Orthorhombic RbBeF3 from first principles

The starting structure is a calculated one from the Materials Cloud three-dimensional crystals database, as copied in the data set Massive Atomic Diversity.

HSE06: hybrid DFT (our DFT code), gave the structure
r2SCAN: meta-GGA DFT (our DFT code), relaxed for itself
SevenNet-0: machine-learned potential, relaxed for itself

Computing times, on virtual CPUs of a shared AMD EPYC server
Method | k-points | One run
HSE06 (our DFT code) | 4×4×2 | 95 s on 2 CPUs
r2SCAN (our DFT code) | 4×4×2 | 55 s on 1 CPU
r2SCAN+D3(BJ) (our DFT code) | 4×4×2 | 33 s on 1 CPU
SCAN+rVV10 (VASP) | 4×4×2 | not given
HSEsol (our DFT code) | 4×4×2 | 1.7 min on 2 CPUs
SevenNet-0 | n/a | under 1 s on 1 CPU
One run is the wall time to compute the 20-atom cell from scratch, at fixed geometry with those k-points, plus any analysis of its bands, orbitals and charges, which differs between methods. Semilocal runs correct the energies, forces and stresses of HSEsol (our DFT code) for a coarse k-mesh, and a single run's time leaves them out.

Property | Method and value
Band gap (eV) | HSE06 gives 8.88, r2SCAN gives 7.75
Formation energy (eV/atom) | HSE06 gives −3.275, r2SCAN gives −3.380, SevenNet-0 gives −3.135
Volume per atom (Å³) | HSE06 gives 16.95, r2SCAN gives 16.18, SevenNet-0 gives 17.32
Bulk modulus (GPa) | SevenNet-0 gives 19

In HSE06 the gap is nearly direct.

The measured lattice constant a is 4.64 Å (Mil'kova et al., 1962), while HSE06 gives 4.644 Å. The measured lattice constant b is 5.74 Å (Mil'kova et al., 1962), while HSE06 gives 5.761 Å. The measured lattice constant c is 12.38 Å (Mil'kova et al., 1962), while HSE06 gives 12.674 Å. The measured volume per atom is 16.49 Å³ (Mil'kova et al., 1962), while HSE06 gives 16.95 Å³.

At 0 K, PBEsol in our DFT code finds no imaginary vibration at the zone centre.

data_RbBeF3
_symmetry_space_group_name_H-M 'P212121'
_symmetry_Int_Tables_number 19
_cell_length_a 4.644
_cell_length_b 5.761
_cell_length_c 12.674
_cell_angle_alpha 90
_cell_angle_beta 90
_cell_angle_gamma 90
loop_
_atom_site_label
_atom_site_fract_x
_atom_site_fract_y
_atom_site_fract_z
Be1 0.3219 0.2055 0.0687
F1 0.6538 0.2252 0.0361
F2 0.2626 0.379 0.1555
F3 0.2379 0.046 0.5952
Rb1 0.2314 0.1871 0.3575